Relaxed structures: Al2TeSe

Shear strain was applied to Al2TeSe between [11-20] and [0001]. The strain is the decrease of the right angle between them, in hundredths of a radian. Indices refer to the conventional cell of the ordered crystal (R3m). Only the atoms relaxed in the strained cells.

Al2TeSe (R3m), +0.75% shear strain between [11-20] and [0001], relaxed in PBE+D3(BJ) (GPAW):
4
Lattice="-1.9504 -0.0073 -3.3781 -1.9504 -0.0073 3.3781 1.9815 8.3177 1.126" pbc="T T T"
Se -1.959 1.034 -1.126
Te 0.029 4.339 0
Al -1.926 5.695 1.126
Al -1.923 8.247 1.126

Al2TeSe (R3m), +1.5% shear strain between [11-20] and [0001], relaxed in PBE+D3(BJ) (GPAW):
4
Lattice="-1.9504 -0.0146 -3.3781 -1.9504 -0.0146 3.3781 2.0127 8.325 1.126" pbc="T T T"
Al 0.05 8.255 -2.253
Se -1.97 1.026 -1.127
Te 0.062 4.339 0.001
Al -1.897 5.688 1.127

Al2TeSe (R3m), +2.25% shear strain between [11-20] and [0001], relaxed in PBE+D3(BJ) (GPAW):
4
Lattice="-1.9504 -0.0219 -3.3781 -1.9504 -0.0219 3.3781 2.0439 8.3323 1.126" pbc="T T T"
Se -1.98 1.018 -1.127
Te 0.093 4.34 0.001
Al -1.87 5.681 1.127
Al 2.025 8.276 1.125
